Relaxed structures from a DFT study of Ta on Sn's site in SnO2 (P42/mnm)

They can include metastable forms, forms that only their symmetry keeps from distorting, and reference structures, such as a clean host or a free molecule. Many lattices were held, and may come from another functional.

A supercell with the defect (48 O, 23 Sn and 1 Ta atoms, charge +1), relaxed in r2SCAN:
72
Lattice="9.5296 0 0 0 9.5296 0 0 0 9.6208" pbc="T T T"
Ta 0 0 0
Sn 4.765 0 0
O 1.421 1.42 0
O 6.22 1.461 0
O 3.299 3.299 0
O 8.069 3.31 0
Sn 0 4.765 0
Sn 4.765 4.765 0
O 1.461 6.22 0
O 6.23 6.23 0
O 3.31 8.069 0
O 8.109 8.109 0
O 8.621 0.909 1.529
O 0.908 8.621 1.53
O 3.828 0.919 1.599
Sn 2.39 2.391 1.607
Sn 7.133 2.396 1.6
O 0.919 3.828 1.599
O 5.684 3.845 1.603
O 3.845 5.684 1.603
O 8.61 5.702 1.599
Sn 2.396 7.133 1.6
Sn 7.139 7.139 1.607
O 5.702 8.61 1.599
Sn 0 0 3.215
Sn 4.765 0 3.205
O 1.445 1.445 3.192
O 6.237 1.446 3.198
O 3.304 3.304 3.211
O 8.083 3.292 3.198
Sn 0 4.765 3.205
Sn 4.765 4.765 3.212
O 1.447 6.237 3.198
O 6.226 6.226 3.211
O 3.292 8.083 3.198
O 8.084 8.084 3.192
O 3.837 0.924 4.81
O 8.604 0.926 4.811
Sn 2.377 2.377 4.81
Sn 7.146 2.384 4.81
O 0.924 3.837 4.81
O 5.692 3.838 4.81
O 3.838 5.692 4.81
O 8.605 5.693 4.81
Sn 2.384 7.146 4.81
Sn 7.153 7.153 4.81
O 0.926 8.604 4.81
O 5.693 8.605 4.81
Sn 0 0 6.406
Sn 4.765 0 6.415
O 1.445 1.445 6.429
O 6.237 1.447 6.422
O 3.304 3.304 6.409
O 8.083 3.292 6.422
Sn 0 4.765 6.415
Sn 4.765 4.765 6.409
O 1.446 6.237 6.422
O 6.226 6.226 6.41
O 3.292 8.083 6.422
O 8.084 8.084 6.429
O 3.828 0.919 8.022
Sn 2.391 2.39 8.014
Sn 7.133 2.396 8.021
O 0.919 3.827 8.022
O 5.684 3.846 8.017
O 3.845 5.684 8.017
O 8.61 5.702 8.022
Sn 2.396 7.133 8.021
Sn 7.139 7.139 8.014
O 5.702 8.61 8.022
O 8.621 0.908 8.091
O 0.909 8.621 8.091

A supercell with the defect (128 O, 63 Sn and 1 Ta atoms, charge +1), relaxed in r2SCAN:
192
Lattice="-9.5296 -9.5296 0 9.5296 -9.5296 0 0 -9.5296 12.8278" pbc="T T T"
O -1.457 -15.754 0
Sn -0.002 -14.289 0
O -3.308 -12.838 0
O 1.462 -12.843 0
O -6.225 -10.986 0
O -1.459 -10.988 0
O 3.313 -10.991 0
Sn -4.759 -9.531 0
Sn 0 -9.53 0
Sn 4.759 -9.528 0
O -8.11 -8.11 0
O -3.313 -8.068 0
O 1.459 -8.071 0
O 6.225 -8.073 0
O -6.231 -6.231 0
O -1.462 -6.217 0
O 3.308 -6.221 0
Sn -4.765 -4.765 0
Sn 0.002 -4.77 0
Sn 4.765 -4.765 0
O -3.298 -3.298 0
O 1.457 -3.305 0
O -1.419 -1.419 0
Ta 0 0 0
O -0.907 -18.152 1.53
O -8.623 -10.437 1.53
Sn -2.396 -16.663 1.601
Sn 2.39 -16.669 1.608
O -3.843 -15.217 1.604
O 0.918 -15.237 1.596
O -5.686 -13.372 1.604
O -0.926 -13.375 1.605
O 3.843 -13.372 1.602
Sn -7.134 -11.926 1.601
Sn -2.382 -11.912 1.604
Sn 2.382 -11.912 1.603
Sn 7.14 -11.919 1.608
O -3.846 -10.456 1.605
O 0.926 -10.456 1.602
O 5.707 -10.448 1.596
O -5.707 -8.611 1.596
O -0.926 -8.603 1.602
O 3.846 -8.603 1.605
Sn -2.382 -7.147 1.603
Sn 2.382 -7.147 1.604
O -3.842 -5.688 1.602
O 0.926 -5.684 1.605
O -0.918 -3.822 1.596
Sn 0 -19.059 3.222
O -3.286 -17.616 3.198
O 1.446 -17.614 3.19
O -1.443 -15.772 3.197
O 3.303 -15.756 3.21
Sn -4.765 -14.294 3.21
Sn 0.002 -14.296 3.206
Sn 4.765 -14.294 3.209
O -8.086 -12.816 3.198
O -3.308 -12.839 3.205
O 1.462 -12.844 3.204
O 6.227 -12.833 3.21
O -6.243 -10.972 3.198
O -1.458 -10.987 3.206
O 3.314 -10.991 3.204
O 8.084 -10.975 3.19
Sn -4.767 -9.528 3.206
Sn 0 -9.53 3.204
Sn 4.767 -9.531 3.206
O -3.314 -8.068 3.204
O 1.458 -8.072 3.206
O -1.462 -6.215 3.204
O 3.308 -6.221 3.205
Sn -0.002 -4.763 3.206
O 0.925 -19.984 4.81
O -0.925 -18.134 4.81
O 3.832 -18.136 4.808
Sn -2.383 -16.676 4.812
Sn 2.38 -16.679 4.815
O -3.838 -15.221 4.808
O 0.922 -15.227 4.808
O 5.689 -15.219 4.81
O -5.691 -13.367 4.808
O -0.927 -13.375 4.808
O 3.841 -13.369 4.81
O 8.607 -13.361 4.808
Sn -7.147 -11.912 4.812
Sn -2.383 -11.913 4.808
Sn 2.383 -11.913 4.809
Sn 7.15 -11.909 4.815
O -3.846 -10.457 4.808
O 0.926 -10.456 4.806
O 5.698 -10.452 4.808
O -0.926 -8.603 4.806
O 3.846 -8.602 4.808
Sn -2.383 -7.147 4.809
Sn 2.383 -7.146 4.808
O 0.927 -5.684 4.808
O -1.456 -20.515 6.416
O 3.306 -20.515 6.414
Sn 0 -19.059 6.423
O -3.306 -17.603 6.414
O 1.456 -17.603 6.415
O -6.223 -15.752 6.413
O -1.457 -15.752 6.414
O 3.307 -15.751 6.415
Sn -4.765 -14.294 6.414
Sn 0 -14.294 6.414
Sn 4.765 -14.294 6.414
O -8.073 -12.837 6.414
O -3.307 -12.837 6.413
O 1.457 -12.837 6.413
O 6.223 -12.837 6.415
O -1.456 -10.985 6.412
O 3.306 -10.986 6.413
Sn -4.765 -9.53 6.414
Sn 0 -9.53 6.405
Sn 4.765 -9.53 6.414
O -3.306 -8.074 6.413
O 1.456 -8.074 6.412
O -1.457 -6.222 6.413
Sn 0 -4.765 6.414
O -0.927 -22.904 8.02
Sn -2.383 -21.442 8.02
Sn 2.383 -21.442 8.019
O -3.846 -19.987 8.02
O 0.926 -19.986 8.021
O -5.698 -18.136 8.02
O -0.926 -18.133 8.021
O 3.846 -18.131 8.02
Sn -7.15 -16.68 8.013
Sn -2.383 -16.676 8.019
Sn 2.383 -16.676 8.02
Sn 7.147 -16.676 8.016
O -8.607 -15.228 8.02
O -3.841 -15.219 8.018
O 0.927 -15.214 8.02
O 5.691 -15.221 8.02
O -5.689 -13.369 8.018
O -0.922 -13.361 8.02
O 3.838 -13.367 8.02
Sn -2.38 -11.909 8.013
Sn 2.383 -11.913 8.016
O -3.832 -10.452 8.02
O 0.925 -10.455 8.018
O -0.925 -8.604 8.018
Sn 0.002 -23.826 9.622
O -3.308 -22.368 9.623
O 1.462 -22.373 9.624
O -1.458 -20.517 9.622
O 3.314 -20.52 9.624
Sn -4.767 -19.057 9.622
Sn 0 -19.059 9.624
Sn 4.767 -19.061 9.622
O -8.084 -17.614 9.638
O -3.314 -17.598 9.624
O 1.458 -17.601 9.622
O 6.243 -17.616 9.63
O -6.227 -15.756 9.617
O 3.308 -15.75 9.623
O 8.086 -15.772 9.63
O -1.462 -15.745 9.624
Sn -4.765 -14.294 9.618
Sn -0.002 -14.292 9.622
Sn 4.765 -14.294 9.617
O -3.303 -12.833 9.617
O 1.443 -12.816 9.63
O -1.446 -10.975 9.638
O 3.286 -10.973 9.63
Sn 0 -9.53 9.605
O 0.918 -24.767 11.232
O -0.926 -22.904 11.223
O 3.843 -22.901 11.226
Sn -2.382 -21.441 11.224
Sn 2.382 -21.441 11.225
O -3.846 -19.985 11.223
O 0.926 -19.985 11.226
O 5.707 -19.978 11.232
O -5.707 -18.14 11.232
O -0.926 -18.133 11.226
O 3.846 -18.133 11.223
Sn -7.14 -16.669 11.22
Sn -2.382 -16.677 11.225
Sn 2.382 -16.677 11.224
Sn 7.134 -16.663 11.227
O -3.843 -15.217 11.226
O 0.926 -15.214 11.223
O 5.686 -15.217 11.224
O -0.918 -13.352 11.232
O 3.843 -13.372 11.223
Sn -2.39 -11.92 11.22
Sn 2.396 -11.925 11.227
O 8.623 -18.151 11.298
O 0.907 -10.437 11.298

A supercell with the defect (48 O, 23 Sn and 1 Ta atoms, charge +1), relaxed in HSE06:
72
Lattice="9.5124 0 0 0 9.5124 0 0 0 9.5805" pbc="T T T"
Ta 0 0 0
Sn 4.756 0 0
O 1.417 1.417 0
O 6.209 1.46 0
O 3.291 3.291 0
O 8.052 3.303 0
Sn 0 4.756 0
Sn 4.756 4.756 0
O 1.46 6.209 0
O 6.221 6.221 0
O 3.303 8.052 0
O 8.096 8.096 0
O 8.606 0.906 1.523
O 0.906 8.606 1.524
O 3.822 0.917 1.592
Sn 2.385 2.386 1.601
Sn 7.12 2.393 1.594
O 0.917 3.822 1.593
O 5.672 3.84 1.596
O 3.84 5.672 1.596
O 8.595 5.691 1.592
Sn 2.393 7.12 1.593
Sn 7.127 7.127 1.601
O 5.69 8.595 1.593
Sn 0 0 3.202
Sn 4.756 0 3.192
O 1.443 1.443 3.179
O 6.226 1.446 3.185
O 3.296 3.296 3.198
O 8.066 3.286 3.185
Sn 0 4.756 3.192
Sn 4.756 4.756 3.198
O 1.447 6.226 3.185
O 6.216 6.216 3.198
O 3.287 8.066 3.185
O 8.07 8.07 3.179
O 3.83 0.921 4.79
O 8.589 0.923 4.79
Sn 2.373 2.373 4.79
Sn 7.133 2.38 4.79
O 0.921 3.83 4.79
O 5.681 3.832 4.79
O 3.832 5.681 4.79
O 8.591 5.682 4.79
Sn 2.38 7.133 4.79
Sn 7.14 7.14 4.79
O 0.923 8.589 4.79
O 5.682 8.591 4.79
Sn 0 0 6.378
Sn 4.756 0 6.388
O 1.443 1.443 6.402
O 6.226 1.447 6.396
O 3.296 3.296 6.383
O 8.066 3.286 6.396
Sn 0 4.756 6.388
Sn 4.756 4.756 6.382
O 1.446 6.226 6.395
O 6.216 6.216 6.383
O 3.286 8.066 6.395
O 8.07 8.07 6.402
O 3.822 0.917 7.988
Sn 2.386 2.385 7.98
Sn 7.12 2.393 7.987
O 0.917 3.822 7.988
O 5.672 3.84 7.984
O 3.84 5.672 7.984
O 8.595 5.69 7.988
Sn 2.393 7.12 7.987
Sn 7.127 7.127 7.98
O 5.691 8.595 7.988
O 8.607 0.906 8.057
O 0.906 8.606 8.058

A supercell with the defect (48 O, 23 Sn and 1 Ta atoms, charge +1), relaxed in PBEsol:
72
Lattice="9.5435 0 0 0 9.5435 0 0 0 9.6478" pbc="T T T"
Ta 0 0 0
Sn 4.772 0 0
O 1.421 1.421 0
O 6.229 1.467 0
O 3.302 3.302 0
O 8.077 3.315 0
Sn 0 4.772 0
Sn 4.772 4.772 0
O 1.467 6.229 0
O 6.241 6.241 0
O 3.315 8.077 0
O 8.122 8.122 0
O 8.636 0.908 1.526
O 0.907 8.636 1.528
O 3.833 0.917 1.603
Sn 2.393 2.393 1.609
Sn 7.144 2.399 1.605
O 0.917 3.833 1.603
O 5.69 3.853 1.608
O 3.853 5.69 1.608
O 8.626 5.71 1.603
Sn 2.399 7.144 1.604
Sn 7.151 7.151 1.609
O 5.71 8.626 1.603
Sn 0 0 3.222
Sn 4.772 0 3.214
O 1.448 1.448 3.199
O 6.249 1.449 3.208
O 3.305 3.305 3.22
O 8.094 3.294 3.208
Sn 0 4.772 3.214
Sn 4.772 4.772 3.22
O 1.45 6.249 3.207
O 6.238 6.238 3.22
O 3.295 8.093 3.207
O 8.095 8.095 3.199
O 3.844 0.923 4.824
O 8.618 0.925 4.824
Sn 2.379 2.379 4.824
Sn 7.156 2.387 4.824
O 0.923 3.844 4.824
O 5.698 3.845 4.824
O 3.845 5.698 4.824
O 8.62 5.7 4.824
Sn 2.387 7.156 4.824
Sn 7.164 7.164 4.824
O 0.925 8.618 4.824
O 5.7 8.62 4.824
Sn 0 0 6.425
Sn 4.772 0 6.434
O 1.448 1.448 6.449
O 6.249 1.45 6.44
O 3.305 3.305 6.428
O 8.093 3.295 6.44
Sn 0 4.772 6.434
Sn 4.772 4.772 6.427
O 1.449 6.249 6.44
O 6.238 6.238 6.428
O 3.294 8.094 6.44
O 8.095 8.095 6.449
O 3.833 0.917 8.044
Sn 2.393 2.393 8.038
Sn 7.144 2.399 8.044
O 0.917 3.833 8.044
O 5.69 3.853 8.04
O 3.853 5.69 8.04
O 8.626 5.71 8.044
Sn 2.399 7.144 8.043
Sn 7.151 7.15 8.038
O 5.71 8.626 8.044
O 8.636 0.907 8.12
O 0.908 8.636 8.122
